Relaxed structures from a DFT study of Mg on Al's site in Al2O3 (R-3c)

They can include metastable forms and reference structures, such as a clean host or a free molecule. Learned potentials proposed many of the starting structures, and made any amorphous part.

A periodic cell (Al31MgO48, charge +3), relaxed in HSE06:
80
Lattice="-4.7595 -8.2436 0 -9.5189 0 0 -4.7595 -2.7479 -8.6638" pbc="T T T"
Al -9.628 -8.109 -8.523
Al -7.206 -4.131 -8.473
Al -14.256 -8.215 -8.417
Al -11.908 -4.176 -8.401
O -8.778 -9.776 -7.739
O -11.158 -8.373 -7.561
O -15.988 -8.279 -7.638
O -8.803 -6.769 -7.586
O -10.967 -5.522 -7.564
O -13.465 -4.382 -7.552
O -8.829 -4.247 -7.576
O -6.668 -2.608 -7.645
O -13.455 -9.592 -7.541
O -13.545 -6.806 -7.53
O -6.206 -5.42 -7.549
O -11.235 -2.564 -7.488
Mg -5.1 -3.09 -6.87
Al -7.166 -6.727 -6.752
Al -11.883 -6.886 -6.713
Al -9.464 -2.788 -6.687
O -8.318 -10.153 -6.584
Al -11.933 -9.621 -6.294
Al -16.27 -9.225 -6.188
Al -14.21 -5.562 -6.201
Al -9.536 -5.516 -6.25
O -10.142 -9.777 -5.395
O -12.577 -8.163 -5.374
O -7.827 -8.075 -5.396
O -15.181 -6.923 -5.409
O -10.412 -6.895 -5.387
O -12.569 -5.631 -5.361
O -7.868 -5.597 -5.417
O -10.264 -4.011 -5.403
O -8.03 -2.766 -5.388
O -14.901 -9.736 -5.325
O -5.415 -4.089 -5.267
Al -7.144 -4.159 -4.551
Al -14.199 -8.223 -4.479
Al -9.467 -8.243 -4.544
Al -11.738 -4.332 -4.401
Al -11.848 -6.952 -4.065
Al -7.113 -6.871 -4.06
Al -4.87 -2.805 -3.96
Al -9.466 -2.748 -4.027
O -3.774 -4.115 -3.283
O -11.167 -2.891 -3.283
O -3.979 -1.341 -3.327
O -10.935 -8.302 -3.224
O -6.192 -8.251 -3.234
O -13.508 -6.989 -3.22
O -8.772 -7.013 -3.236
O -11.135 -5.47 -3.162
O -6.411 -5.394 -3.224
O -8.597 -4.148 -3.234
O -6.461 -2.859 -3.216
O -8.773 -1.257 -3.192
Al -9.473 -5.523 -2.382
Al -4.749 -5.509 -2.447
Al -7.152 -1.384 -2.361
Al -2.366 -1.384 -2.423
Al -9.52 -8.257 -1.92
Al -14.296 -8.248 -1.883
Al -7.161 -4.125 -1.91
Al -11.883 -4.106 -1.848
O -7.892 -8.383 -1.138
O -10.217 -6.773 -1.062
O -5.494 -6.735 -1.067
O -12.848 -5.485 -1.074
O -8.06 -5.502 -1.066
O -10.236 -4.232 -1.057
O -5.489 -4.188 -1.12
O -7.865 -2.643 -1.073
O -3.124 -2.641 -1.078
O -10.446 -1.373 -1.056
O -12.639 -8.335 -1.019
O -5.699 -1.347 -1.042
Al -11.846 -6.828 -0.369
Al -7.185 -6.903 -0.281
Al -9.502 -2.75 -0.204
Al -4.776 -2.717 -0.227

A periodic cell (Al31MgO48, net moment 1 μB), relaxed in HSE06:
80
Lattice="-4.7595 -8.2436 0 -9.5189 0 0 -4.7595 -2.7479 -8.6638" pbc="T T T"
Al -14.297 -8.26 -8.462
Al -11.817 -4.14 -8.476
Al -9.515 -8.24 -8.422
Al -7.159 -4.108 -8.416
O -13.382 -9.573 -7.573
O -8.523 -9.544 -7.618
O -15.894 -8.329 -7.578
O -11.168 -8.342 -7.571
O -8.783 -6.745 -7.585
O -10.954 -5.5 -7.583
O -6.204 -5.489 -7.58
O -13.46 -4.438 -7.646
O -8.803 -4.226 -7.583
O -11.171 -2.644 -7.587
O -6.522 -2.612 -7.615
O -13.52 -6.696 -7.54
Mg -4.78 -2.726 -6.767
Al -11.851 -6.858 -6.702
Al -7.143 -6.873 -6.74
Al -9.523 -2.733 -6.733
Al -16.681 -9.627 -6.251
Al -11.886 -9.621 -6.251
Al -9.505 -5.482 -6.254
Al -14.326 -5.506 -6.175
O -15.014 -9.731 -5.414
O -10.289 -9.692 -5.351
O -12.635 -8.114 -5.418
O -7.874 -8.127 -5.415
O -15.209 -6.889 -5.402
O -10.441 -6.852 -5.404
O -12.633 -5.602 -5.405
O -7.863 -5.607 -5.415
O -5.501 -4.055 -5.366
O -10.248 -4.009 -5.413
O -12.786 -2.746 -5.373
O -8.074 -2.744 -5.413
Al -14.282 -8.256 -4.568
Al -9.527 -8.244 -4.568
Al -11.898 -4.112 -4.567
Al -7.141 -4.119 -4.567
Al -11.905 -6.861 -4.074
Al -7.146 -6.875 -4.089
Al -9.523 -2.748 -4.098
Al -4.764 -2.746 -4.132
O -8.796 -6.976 -3.251
O -11.169 -5.375 -3.25
O -8.601 -4.127 -3.258
O -8.795 -1.258 -3.252
O -10.993 -8.227 -3.225
O -6.22 -8.246 -3.247
O -13.554 -6.98 -3.241
O -6.423 -5.4 -3.228
O -3.837 -4.113 -3.243
O -11.156 -2.854 -3.224
O -6.413 -2.867 -3.249
O -4.039 -1.257 -3.249
Al -9.521 -5.497 -2.424
Al -4.76 -5.486 -2.405
Al -7.142 -1.389 -2.433
Al -2.396 -1.365 -2.411
Al -14.285 -8.232 -1.93
Al -9.525 -8.244 -1.939
Al -11.91 -4.118 -1.941
Al -7.128 -4.134 -1.938
O -12.639 -8.381 -1.062
O -7.887 -8.352 -1.101
O -10.26 -6.76 -1.092
O -5.485 -6.757 -1.076
O -12.817 -5.486 -1.104
O -8.074 -5.486 -1.07
O -10.249 -4.238 -1.087
O -5.483 -4.236 -1.079
O -7.869 -2.658 -1.12
O -3.097 -2.633 -1.078
O -10.442 -1.354 -1.074
O -5.673 -1.388 -1.093
Al -9.55 -2.745 -0.322
Al -11.91 -6.858 -0.237
Al -7.146 -6.874 -0.236
Al -4.739 -2.762 -0.242

A periodic cell (Al31MgO48, charge +2, net moment 1 μB), relaxed in HSE06:
80
Lattice="-4.7595 -8.2436 0 -9.5189 0 0 -4.7595 -2.7479 -8.6638" pbc="T T T"
Al -9.607 -8.153 -8.474
Al -7.198 -4.135 -8.47
Al -14.259 -8.217 -8.421
Al -11.887 -4.143 -8.387
O -8.687 -9.726 -7.689
O -13.429 -9.581 -7.553
O -11.171 -8.365 -7.56
O -15.954 -8.271 -7.619
O -8.796 -6.767 -7.578
O -10.965 -5.519 -7.566
O -6.207 -5.43 -7.554
O -13.47 -4.371 -7.564
O -8.819 -4.259 -7.584
O -11.152 -2.579 -7.555
O -6.665 -2.618 -7.645
O -13.546 -6.798 -7.537
Mg -5.063 -3.017 -6.89
Al -11.888 -6.883 -6.72
Al -7.153 -6.745 -6.738
Al -9.479 -2.78 -6.739
O -8.325 -10.181 -6.439
Al -11.938 -9.616 -6.278
Al -9.535 -5.51 -6.254
Al -16.3 -9.281 -6.222
Al -14.217 -5.537 -6.212
O -10.249 -9.747 -5.351
O -12.596 -8.144 -5.376
O -7.815 -8.063 -5.402
O -15.175 -6.891 -5.398
O -10.418 -6.886 -5.387
O -12.575 -5.617 -5.368
O -7.869 -5.59 -5.416
O -10.27 -4.01 -5.409
O -8.052 -2.77 -5.399
O -14.911 -9.724 -5.338
O -5.426 -4.066 -5.291
Al -9.476 -8.253 -4.56
Al -7.148 -4.151 -4.555
Al -14.216 -8.218 -4.491
Al -11.749 -4.319 -4.407
Al -11.858 -6.953 -4.064
Al -7.115 -6.87 -4.066
Al -9.472 -2.747 -4.054
Al -4.894 -2.787 -3.986
O -3.79 -4.112 -3.284
O -11.171 -2.889 -3.289
O -3.977 -1.341 -3.345
O -10.944 -8.291 -3.216
O -6.193 -8.248 -3.234
O -13.517 -6.988 -3.218
O -8.776 -7.013 -3.243
O -11.147 -5.462 -3.171
O -6.411 -5.395 -3.222
O -8.603 -4.151 -3.242
O -6.469 -2.873 -3.207
O -8.779 -1.261 -3.202
Al -9.482 -5.524 -2.384
Al -4.751 -5.51 -2.421
Al -7.155 -1.385 -2.352
Al -2.369 -1.387 -2.427
Al -14.286 -8.255 -1.881
Al -9.529 -8.254 -1.924
Al -7.155 -4.129 -1.908
Al -11.888 -4.126 -1.841
O -7.896 -8.386 -1.142
O -10.222 -6.763 -1.075
O -5.491 -6.754 -1.055
O -12.835 -5.51 -1.056
O -8.062 -5.505 -1.074
O -10.233 -4.227 -1.063
O -5.481 -4.218 -1.103
O -7.857 -2.653 -1.07
O -3.119 -2.649 -1.083
O -10.448 -1.381 -1.062
O -5.68 -1.375 -1.068
O -12.622 -8.363 -1.048
Al -11.843 -6.882 -0.302
Al -7.186 -6.9 -0.264
Al -9.491 -2.748 -0.207
Al -4.774 -2.735 -0.23

A periodic cell (Al31MgO48, charge +2, net moment 1 μB), relaxed in DD-RSH-CAM:
80
Lattice="-4.7595 -8.2436 0 -9.5189 0 0 -4.7595 -2.7479 -8.6638" pbc="T T T"
Al -9.621 -8.134 -8.503
Al -7.191 -4.131 -8.469
Al -14.241 -8.206 -8.424
Al -11.89 -4.137 -8.382
O -8.708 -9.729 -7.728
O -11.164 -8.36 -7.56
O -15.951 -8.269 -7.635
O -8.802 -6.77 -7.584
O -10.963 -5.513 -7.564
O -6.206 -5.434 -7.553
O -8.816 -4.265 -7.584
O -11.134 -2.566 -7.56
O -6.655 -2.617 -7.642
O -13.42 -9.575 -7.544
O -13.541 -6.783 -7.534
O -13.476 -4.345 -7.548
Mg -5.08 -3.003 -6.821
Al -11.885 -6.884 -6.716
Al -7.16 -6.748 -6.746
Al -9.462 -2.784 -6.742
O -8.287 -10.133 -6.552
Al -9.54 -5.518 -6.251
Al -11.919 -9.618 -6.248
Al -16.249 -9.28 -6.247
Al -14.218 -5.543 -6.204
O -12.599 -8.137 -5.371
O -7.808 -8.1 -5.412
O -15.181 -6.902 -5.399
O -10.422 -6.897 -5.387
O -12.576 -5.622 -5.363
O -7.874 -5.611 -5.419
O -10.274 -4.016 -5.407
O -8.058 -2.785 -5.395
O -10.279 -9.768 -5.332
O -14.896 -9.725 -5.333
O -5.437 -4.082 -5.274
Al -9.493 -8.282 -4.57
Al -14.211 -8.219 -4.483
Al -7.16 -4.169 -4.547
Al -11.745 -4.334 -4.393
Al -11.856 -6.958 -4.061
Al -7.123 -6.887 -4.068
Al -9.474 -2.749 -4.055
Al -4.93 -2.775 -3.978
O -3.792 -4.106 -3.288
O -11.174 -2.893 -3.286
O -3.991 -1.344 -3.334
O -10.95 -8.286 -3.2
O -6.192 -8.254 -3.232
O -13.521 -6.991 -3.217
O -8.778 -7.024 -3.249
O -11.141 -5.467 -3.168
O -6.42 -5.404 -3.224
O -8.607 -4.154 -3.239
O -6.488 -2.885 -3.187
O -8.78 -1.261 -3.198
Al -9.476 -5.533 -2.387
Al -4.753 -5.508 -2.439
Al -2.375 -1.387 -2.427
Al -7.159 -1.385 -2.345
Al -14.29 -8.253 -1.879
Al -9.524 -8.256 -1.93
Al -7.161 -4.126 -1.904
Al -11.885 -4.117 -1.838
O -7.894 -8.385 -1.138
O -10.205 -6.755 -1.085
O -5.49 -6.742 -1.063
O -12.835 -5.501 -1.069
O -8.058 -5.504 -1.071
O -10.232 -4.226 -1.058
O -5.483 -4.207 -1.107
O -7.863 -2.645 -1.062
O -3.115 -2.644 -1.08
O -10.45 -1.379 -1.062
O -5.686 -1.37 -1.064
O -12.622 -8.351 -1.038
Al -11.818 -6.868 -0.342
Al -7.18 -6.901 -0.252
Al -9.494 -2.737 -0.199
Al -4.773 -2.725 -0.231

A periodic cell (Al31MgO48, charge +1), relaxed in DD-RSH-CAM:
80
Lattice="-4.7595 -8.2436 0 -9.5189 0 0 -4.7595 -2.7479 -8.6638" pbc="T T T"
Al -14.259 -8.23 -8.423
Al -9.509 -8.214 -8.437
Al -11.749 -4.065 -8.416
Al -7.155 -4.092 -8.443
O -11.061 -2.55 -7.659
O -13.379 -9.564 -7.568
O -8.489 -9.498 -7.649
O -15.88 -8.265 -7.607
O -11.157 -8.345 -7.568
O -8.756 -6.728 -7.6
O -13.547 -6.639 -7.578
O -10.945 -5.494 -7.573
O -6.114 -5.396 -7.567
O -8.784 -4.236 -7.595
O -6.577 -2.594 -7.634
O -13.082 -3.93 -6.979
Mg -4.902 -2.565 -6.821
Al -11.89 -6.867 -6.731
Al -7.118 -6.827 -6.738
Al -9.482 -2.743 -6.748
Al -16.582 -9.536 -6.417
Al -9.511 -5.513 -6.267
Al -11.934 -9.609 -6.248
Al -14.291 -5.491 -6.122
O -12.686 -3.11 -5.839
O -15.034 -9.745 -5.428
O -12.651 -8.151 -5.404
O -7.854 -8.175 -5.434
O -15.216 -6.881 -5.393
O -10.44 -6.891 -5.42
O -12.623 -5.691 -5.354
O -7.867 -5.637 -5.422
O -10.225 -4.041 -5.418
O -8.087 -2.753 -5.403
O -10.291 -9.73 -5.332
O -5.536 -4.039 -5.305
Al -14.297 -8.27 -4.559
Al -9.514 -8.264 -4.589
Al -11.837 -4.247 -4.553
Al -7.195 -4.159 -4.551
Al -11.915 -6.928 -4.082
Al -7.146 -6.896 -4.082
Al -9.534 -2.759 -4.107
Al -4.935 -2.786 -4.031
O -8.8 -7.015 -3.266
O -11.181 -5.412 -3.255
O -3.853 -4.11 -3.297
O -11.209 -2.874 -3.307
O -4.041 -1.327 -3.313
O -10.993 -8.259 -3.214
O -6.229 -8.268 -3.245
O -13.57 -7.009 -3.232
O -6.451 -5.402 -3.216
O -8.626 -4.135 -3.236
O -6.501 -2.87 -3.172
O -8.822 -1.276 -3.233
Al -9.531 -5.526 -2.423
Al -4.781 -5.506 -2.417
Al -7.189 -1.361 -2.377
Al -2.418 -1.384 -2.439
Al -11.935 -4.121 -1.966
Al -14.3 -8.239 -1.917
Al -9.538 -8.243 -1.94
Al -7.158 -4.119 -1.889
O -7.889 -8.366 -1.133
O -5.496 -6.754 -1.074
O -10.247 -6.742 -1.117
O -12.835 -5.474 -1.144
O -8.083 -5.477 -1.061
O -10.284 -4.263 -1.126
O -5.489 -4.226 -1.082
O -3.089 -2.634 -1.099
O -5.673 -1.386 -1.089
O -12.64 -8.369 -1.04
O -7.907 -2.591 -0.988
O -10.415 -1.371 -1.04
Al -11.904 -6.826 -0.313
Al -9.598 -2.849 -0.337
Al -7.161 -6.869 -0.243
Al -4.731 -2.754 -0.241

A periodic cell (Al31MgO48, net moment 1 μB), relaxed in DD-RSH-CAM:
80
Lattice="-4.7595 -8.2436 0 -9.5189 0 0 -4.7595 -2.7479 -8.6638" pbc="T T T"
Al -11.753 -4.095 -8.515
Al -14.279 -8.247 -8.426
Al -9.517 -8.245 -8.424
Al -7.136 -4.111 -8.404
O -13.437 -4.226 -7.737
O -13.38 -9.585 -7.567
O -8.518 -9.531 -7.618
O -15.901 -8.324 -7.576
O -11.172 -8.338 -7.576
O -13.559 -6.701 -7.581
O -8.796 -6.743 -7.588
O -10.975 -5.485 -7.596
O -8.797 -4.237 -7.578
O -11.145 -2.627 -7.594
O -6.522 -2.609 -7.61
O -6.188 -5.486 -7.544
Al -11.901 -6.853 -6.743
Al -7.169 -6.886 -6.736
Al -9.514 -2.733 -6.733
Mg -4.792 -2.684 -6.735
Al -16.677 -9.623 -6.253
Al -11.904 -9.611 -6.255
Al -9.524 -5.481 -6.255
Al -14.385 -5.57 -6.144
O -12.668 -5.57 -5.465
O -15.015 -9.738 -5.407
O -12.646 -8.108 -5.414
O -7.888 -8.129 -5.41
O -15.238 -6.921 -5.374
O -10.466 -6.847 -5.413
O -7.873 -5.619 -5.414
O -5.503 -4.07 -5.368
O -10.254 -4.009 -5.413
O -12.788 -2.73 -5.364
O -8.078 -2.747 -5.408
O -10.307 -9.69 -5.345
Al -14.284 -8.275 -4.554
Al -9.543 -8.242 -4.571
Al -11.909 -4.105 -4.577
Al -7.146 -4.128 -4.57
Al -11.907 -6.873 -4.088
Al -7.155 -6.889 -4.076
Al -9.527 -2.762 -4.095
Al -4.758 -2.745 -4.119
O -11.181 -5.378 -3.267
O -8.599 -4.134 -3.255
O -6.409 -2.88 -3.256
O -8.796 -1.263 -3.251
O -6.214 -8.259 -3.227
O -10.99 -8.233 -3.232
O -13.555 -6.983 -3.249
O -8.805 -6.983 -3.25
O -6.422 -5.405 -3.228
O -3.833 -4.117 -3.247
O -11.157 -2.86 -3.22
O -4.04 -1.257 -3.241
Al -7.142 -1.4 -2.455
Al -9.527 -5.501 -2.412
Al -4.755 -5.494 -2.402
Al -2.397 -1.376 -2.402
Al -14.277 -8.241 -1.91
Al -9.515 -8.24 -1.939
Al -11.902 -4.121 -1.944
Al -7.127 -4.143 -1.935
O -12.615 -8.371 -1.069
O -7.87 -8.362 -1.103
O -10.25 -6.754 -1.086
O -5.48 -6.759 -1.073
O -12.813 -5.483 -1.108
O -8.068 -5.496 -1.073
O -10.246 -4.251 -1.096
O -5.476 -4.24 -1.085
O -7.844 -2.652 -1.125
O -3.082 -2.635 -1.073
O -5.647 -1.389 -1.105
O -10.404 -1.374 -1.034
Al -9.5 -2.804 -0.291
Al -7.147 -6.882 -0.229
Al -11.901 -6.836 -0.228
Al -4.724 -2.768 -0.243

A periodic cell (Al31MgO48, charge -1), relaxed in DD-RSH-CAM:
80
Lattice="-4.7595 -8.2436 0 -9.5189 0 0 -4.7595 -2.7479 -8.6638" pbc="T T T"
Al -14.276 -8.245 -8.419
Al -9.506 -8.239 -8.423
Al -11.897 -4.135 -8.423
Al -7.147 -4.116 -8.423
O -13.381 -9.606 -7.579
O -8.517 -9.525 -7.621
O -11.161 -8.355 -7.581
O -15.901 -8.338 -7.579
O -13.545 -6.789 -7.579
O -8.781 -6.743 -7.584
O -10.965 -5.51 -7.584
O -6.217 -5.492 -7.582
O -13.505 -4.348 -7.62
O -8.802 -4.235 -7.583
O -11.17 -2.641 -7.582
O -6.528 -2.615 -7.62
Mg -4.757 -2.749 -6.807
Al -11.902 -6.879 -6.739
Al -7.127 -6.871 -6.739
Al -9.521 -2.741 -6.738
Al -16.678 -9.626 -6.26
Al -11.879 -9.635 -6.26
Al -14.269 -5.474 -6.26
Al -9.517 -5.497 -6.261
O -15.006 -9.732 -5.412
O -10.282 -9.699 -5.358
O -12.625 -8.135 -5.413
O -7.865 -8.123 -5.411
O -15.198 -6.87 -5.413
O -10.44 -6.868 -5.413
O -12.615 -5.618 -5.409
O -7.868 -5.613 -5.413
O -5.497 -4.062 -5.358
O -10.242 -4.014 -5.413
O -8.07 -2.754 -5.409
O -12.771 -2.734 -5.358
Al -14.276 -8.245 -4.579
Al -9.525 -8.249 -4.571
Al -11.895 -4.115 -4.571
Al -7.129 -4.129 -4.57
Al -11.897 -6.869 -4.094
Al -7.139 -6.873 -4.095
Al -9.515 -2.75 -4.095
Al -4.757 -2.749 -4.149
O -6.213 -8.245 -3.251
O -8.794 -6.98 -3.253
O -11.163 -5.379 -3.253
O -8.592 -4.129 -3.254
O -8.79 -1.26 -3.25
O -10.982 -8.231 -3.228
O -13.548 -6.983 -3.25
O -6.416 -5.398 -3.228
O -3.826 -4.119 -3.246
O -11.151 -2.86 -3.228
O -6.408 -2.869 -3.245
O -4.037 -1.256 -3.246
Al -9.517 -5.497 -2.404
Al -4.749 -5.492 -2.408
Al -7.137 -1.385 -2.408
Al -2.386 -1.371 -2.407
Al -14.277 -8.245 -1.924
Al -9.528 -8.246 -1.932
Al -11.892 -4.113 -1.932
Al -7.13 -4.132 -1.933
O -12.627 -8.364 -1.08
O -7.882 -8.358 -1.109
O -10.249 -6.755 -1.085
O -5.481 -6.76 -1.081
O -12.811 -5.482 -1.109
O -8.063 -5.503 -1.085
O -10.238 -4.237 -1.085
O -5.479 -4.238 -1.081
O -7.857 -2.653 -1.11
O -3.107 -2.633 -1.082
O -10.443 -1.371 -1.08
O -5.685 -1.379 -1.082
Al -11.902 -6.855 -0.234
Al -7.148 -6.884 -0.234
Al -9.5 -2.753 -0.233
Al -4.757 -2.749 -0.238

A periodic cell (Al31MgO48, net moment 1 μB), relaxed in DD-RSH-CAM:
80
Lattice="-4.7595 -8.2436 0 -9.5189 0 0 -4.7595 -2.7479 -8.6638" pbc="T T T"
Al -14.27 -8.23 -8.425
Al -9.512 -8.235 -8.421
Al -11.893 -4.132 -8.418
Al -7.167 -4.118 -8.436
O -13.396 -9.595 -7.581
O -8.505 -9.53 -7.613
O -11.165 -8.36 -7.577
O -15.9 -8.304 -7.599
O -13.544 -6.771 -7.575
O -8.781 -6.74 -7.587
O -10.965 -5.509 -7.583
O -6.209 -5.466 -7.577
O -13.489 -4.308 -7.579
O -8.81 -4.239 -7.588
O -11.171 -2.625 -7.573
O -6.574 -2.614 -7.636
Mg -4.847 -2.72 -6.883
Al -11.896 -6.878 -6.741
Al -7.126 -6.831 -6.744
Al -9.512 -2.748 -6.744
Al -16.594 -9.516 -6.358
Al -11.899 -9.626 -6.262
Al -14.258 -5.468 -6.252
Al -9.519 -5.504 -6.266
O -15.003 -9.723 -5.426
O -10.268 -9.726 -5.368
O -12.626 -8.133 -5.41
O -7.852 -8.131 -5.425
O -15.196 -6.86 -5.416
O -10.439 -6.879 -5.411
O -12.606 -5.611 -5.397
O -7.865 -5.614 -5.419
O -10.236 -4.028 -5.403
O -5.47 -4.033 -5.35
O -8.071 -2.755 -5.41
O -12.651 -2.718 -5.31
Al -9.515 -8.262 -4.586
Al -14.28 -8.239 -4.576
Al -7.145 -4.139 -4.57
Al -11.82 -4.224 -4.49
Al -11.898 -6.909 -4.09
Al -7.138 -6.878 -4.096
Al -4.846 -2.771 -4.085
Al -9.505 -2.747 -4.102
O -6.215 -8.249 -3.255
O -8.795 -6.998 -3.26
O -8.604 -4.136 -3.252
O -3.825 -4.121 -3.251
O -11.168 -2.871 -3.259
O -8.798 -1.261 -3.251
O -4.024 -1.303 -3.292
O -10.976 -8.257 -3.233
O -13.55 -6.99 -3.247
O -11.163 -5.411 -3.231
O -6.423 -5.395 -3.235
O -6.442 -2.875 -3.231
Al -9.51 -5.508 -2.4
Al -4.759 -5.499 -2.409
Al -7.156 -1.384 -2.395
Al -2.388 -1.372 -2.412
Al -14.288 -8.245 -1.926
Al -9.538 -8.246 -1.938
Al -11.903 -4.116 -1.898
Al -7.144 -4.13 -1.923
O -12.633 -8.366 -1.083
O -7.895 -8.368 -1.13
O -10.254 -6.757 -1.089
O -5.487 -6.761 -1.077
O -12.824 -5.486 -1.106
O -8.07 -5.503 -1.087
O -10.242 -4.227 -1.088
O -5.486 -4.241 -1.086
O -7.867 -2.645 -1.093
O -3.112 -2.633 -1.083
O -10.449 -1.373 -1.083
O -5.689 -1.379 -1.085
Al -11.909 -6.86 -0.273
Al -7.164 -6.887 -0.245
Al -4.768 -2.751 -0.241
Al -9.504 -2.743 -0.225

A periodic cell (Al31MgO48, charge +3), relaxed in DD-RSH-CAM:
80
Lattice="-4.7595 -8.2436 0 -9.5189 0 0 -4.7595 -2.7479 -8.6638" pbc="T T T"
Al -9.635 -8.14 -8.454
Al -7.238 -4.137 -8.478
Al -14.288 -8.213 -8.423
Al -11.891 -4.15 -8.394
O -8.861 -9.694 -7.654
O -6.719 -2.586 -7.669
O -13.534 -9.607 -7.573
O -11.235 -8.363 -7.577
O -15.988 -8.284 -7.605
O -8.798 -6.76 -7.562
O -10.962 -5.518 -7.565
O -13.437 -4.417 -7.566
O -8.849 -4.249 -7.587
O -13.558 -6.808 -7.531
O -6.2 -5.395 -7.538
O -11.281 -2.554 -7.47
Mg -5.114 -3.139 -7.049
Al -11.887 -6.872 -6.729
Al -7.135 -6.741 -6.729
Al -9.565 -2.804 -6.728
Al -12.141 -9.594 -6.428
O -8.686 -10.022 -6.293
Al -9.515 -5.515 -6.255
Al -16.367 -9.337 -6.24
Al -14.185 -5.539 -6.192
O -9.81 -9.647 -5.557
O -12.585 -8.167 -5.388
O -7.759 -8.041 -5.379
O -15.144 -6.859 -5.38
O -10.396 -6.89 -5.383
O -12.552 -5.636 -5.354
O -7.843 -5.575 -5.416
O -10.255 -4.02 -5.403
O -8.05 -2.74 -5.417
O -14.954 -9.727 -5.335
O -5.381 -3.979 -5.293
Al -7.133 -4.118 -4.57
Al -14.22 -8.228 -4.497
Al -9.376 -8.133 -4.498
Al -11.7 -4.361 -4.382
Al -11.842 -6.976 -4.07
Al -7.052 -6.841 -4.064
Al -9.468 -2.742 -4.052
Al -4.812 -2.881 -3.861
O -10.895 -8.324 -3.265
O -11.161 -2.911 -3.276
O -3.963 -1.365 -3.335
O -6.173 -8.247 -3.226
O -13.493 -7.013 -3.218
O -8.727 -6.998 -3.222
O -11.116 -5.493 -3.162
O -6.373 -5.366 -3.226
O -3.747 -4.171 -3.237
O -8.579 -4.139 -3.247
O -6.436 -2.845 -3.235
O -8.769 -1.265 -3.209
Al -4.731 -5.554 -2.395
Al -9.465 -5.518 -2.382
Al -7.147 -1.389 -2.358
Al -2.349 -1.393 -2.429
Al -14.271 -8.272 -1.895
Al -9.532 -8.261 -1.901
Al -7.148 -4.132 -1.914
Al -11.89 -4.141 -1.813
O -7.897 -8.399 -1.156
O -10.236 -6.774 -1.077
O -5.487 -6.758 -1.075
O -8.07 -5.508 -1.084
O -5.482 -4.219 -1.096
O -7.852 -2.656 -1.087
O -3.122 -2.654 -1.071
O -5.689 -1.369 -1.056
O -12.619 -8.364 -1.039
O -12.842 -5.525 -1.031
O -10.239 -4.239 -1.049
O -10.442 -1.374 -1.044
Al -11.848 -6.884 -0.304
Al -7.173 -6.906 -0.347
Al -9.483 -2.763 -0.212
Al -4.786 -2.741 -0.219

A periodic cell (Al31MgO48, charge +3), relaxed in HSE06:
80
Lattice="-4.7595 -8.2436 0 -9.5189 0 0 -4.7595 -2.7479 -8.6638" pbc="T T T"
Al -9.63 -8.139 -8.459
Al -7.233 -4.141 -8.479
Al -14.289 -8.215 -8.425
Al -11.877 -4.146 -8.393
O -8.855 -9.701 -7.663
O -6.717 -2.591 -7.66
O -13.523 -9.605 -7.571
O -11.223 -8.361 -7.576
O -15.988 -8.285 -7.611
O -8.79 -6.765 -7.564
O -10.957 -5.517 -7.566
O -13.417 -4.419 -7.552
O -8.843 -4.248 -7.587
O -13.559 -6.813 -7.528
O -6.194 -5.393 -7.535
O -11.284 -2.56 -7.459
Mg -5.114 -3.157 -7.06
Al -11.887 -6.87 -6.728
Al -7.131 -6.749 -6.73
Al -9.554 -2.798 -6.727
Al -12.108 -9.598 -6.412
O -8.719 -10.038 -6.278
Al -9.513 -5.515 -6.253
Al -16.377 -9.351 -6.238
Al -14.19 -5.541 -6.19
O -9.87 -9.656 -5.547
O -12.579 -8.169 -5.384
O -7.774 -8.052 -5.384
O -15.149 -6.868 -5.383
O -10.401 -6.887 -5.385
O -12.558 -5.63 -5.356
O -7.844 -5.577 -5.415
O -10.256 -4.016 -5.406
O -8.035 -2.74 -5.411
O -14.95 -9.732 -5.336
O -5.377 -3.99 -5.296
Al -7.127 -4.12 -4.57
Al -14.22 -8.23 -4.5
Al -9.391 -8.138 -4.5
Al -11.712 -4.347 -4.393
Al -11.845 -6.965 -4.067
Al -7.061 -6.843 -4.063
Al -9.466 -2.743 -4.053
Al -4.813 -2.876 -3.873
O -10.9 -8.326 -3.267
O -11.166 -2.902 -3.284
O -3.959 -1.361 -3.347
O -6.178 -8.246 -3.227
O -13.493 -7.008 -3.216
O -8.729 -6.993 -3.218
O -11.12 -5.49 -3.159
O -6.374 -5.366 -3.227
O -3.75 -4.168 -3.243
O -8.583 -4.138 -3.248
O -6.443 -2.838 -3.24
O -8.771 -1.265 -3.206
Al -9.465 -5.513 -2.38
Al -4.732 -5.548 -2.398
Al -7.148 -1.384 -2.358
Al -2.348 -1.392 -2.429
Al -14.272 -8.268 -1.893
Al -9.529 -8.257 -1.906
Al -7.148 -4.13 -1.917
Al -11.888 -4.143 -1.825
O -7.892 -8.396 -1.155
O -10.236 -6.776 -1.073
O -5.49 -6.759 -1.073
O -8.066 -5.502 -1.079
O -10.238 -4.232 -1.054
O -5.479 -4.213 -1.106
O -7.846 -2.655 -1.085
O -3.121 -2.656 -1.078
O -5.682 -1.364 -1.058
O -12.62 -8.361 -1.033
O -12.843 -5.523 -1.031
O -10.436 -1.377 -1.039
Al -11.853 -6.881 -0.291
Al -7.178 -6.901 -0.335
Al -9.474 -2.765 -0.21
Al -4.779 -2.743 -0.224
